Relaxed structures: Ti6HfNb2In3

In Ti6HfNb2In3, every Nb atom was replaced by V or Ta. Each began in the structure of Ti6HfNb2In3, and the atoms and the lattice relaxed within its symmetry.

Ti6HfNb2In3 (Cmmm), relaxed in PBEsol (our DFT code):
{"group": "Cmmm", "cell": {"a": 4.749, "b": 14.184, "c": 6.446}, "sites": [["Hf", "2b", 0, 0.5, 0], ["In", "2c", 0, 0.5, 0.5], ["In", "4j", 0, 0.1653, 0.5], ["Nb", "4i", 0, 0.1626, 0], ["Ti", "4k", 0, 0, 0.2371], ["Ti", "8n", 0, 0.3281, 0.2295]]}

Ti6HfNb2In3 (Cmmm), relaxed in mBEEF (VASP):
{"group": "Cmmm", "cell": {"a": 4.766, "b": 14.226, "c": 6.49}, "sites": [["Hf", "2b", 0, 0.5, 0], ["In", "2c", 0, 0.5, 0.5], ["In", "4j", 0, 0.1645, 0.5], ["Nb", "4i", 0, 0.1624, 0], ["Ti", "4k", 0, 0, 0.2344], ["Ti", "8n", 0, 0.3284, 0.2298]]}

Ti6HfV2In3 (Cmmm), relaxed in r2SCAN (our DFT code):
{"group": "Cmmm", "cell": {"a": 4.676, "b": 14.007, "c": 6.542}, "sites": [["Hf", "2b", 0, 0.5, 0], ["In", "2c", 0, 0.5, 0.5], ["In", "4j", 0, 0.1641, 0.5], ["Ti", "4k", 0, 0, 0.2302], ["Ti", "8n", 0, 0.3251, 0.2212], ["V", "4i", 0, 0.1596, 0]]}

Ti6HfV2In3 (Cmmm), relaxed in HSE06 (our DFT code):
{"group": "Cmmm", "cell": {"a": 4.661, "b": 13.908, "c": 6.588}, "sites": [["Hf", "2b", 0, 0.5, 0], ["In", "2c", 0, 0.5, 0.5], ["In", "4j", 0, 0.1636, 0.5], ["Ti", "4k", 0, 0, 0.2296], ["Ti", "8n", 0, 0.3234, 0.2197], ["V", "4i", 0, 0.1579, 0]]}

Ti6HfTa2In3 (Cmmm), relaxed in r2SCAN (our DFT code):
{"group": "Cmmm", "cell": {"a": 4.753, "b": 14.259, "c": 6.598}, "sites": [["Hf", "2b", 0, 0.5, 0], ["In", "2c", 0, 0.5, 0.5], ["In", "4j", 0, 0.1654, 0.5], ["Ta", "4i", 0, 0.1619, 0], ["Ti", "4k", 0, 0, 0.2413], ["Ti", "8n", 0, 0.3284, 0.2321]]}

Ti6HfTa2In3 (Cmmm), relaxed in mBEEF (VASP):
{"group": "Cmmm", "cell": {"a": 4.732, "b": 14.173, "c": 6.533}, "sites": [["Hf", "2b", 0, 0.5, 0], ["In", "2c", 0, 0.5, 0.5], ["In", "4j", 0, 0.1644, 0.5], ["Ta", "4i", 0, 0.1626, 0], ["Ti", "4k", 0, 0, 0.2344], ["Ti", "8n", 0, 0.3286, 0.2306]]}

Ti6HfTa2In3 (Cmmm), relaxed in HSE06 (our DFT code):
{"group": "Cmmm", "cell": {"a": 4.743, "b": 14.219, "c": 6.624}, "sites": [["Hf", "2b", 0, 0.5, 0], ["In", "2c", 0, 0.5, 0.5], ["In", "4j", 0, 0.1652, 0.5], ["Ta", "4i", 0, 0.1612, 0], ["Ti", "4k", 0, 0, 0.242], ["Ti", "8n", 0, 0.328, 0.2318]]}
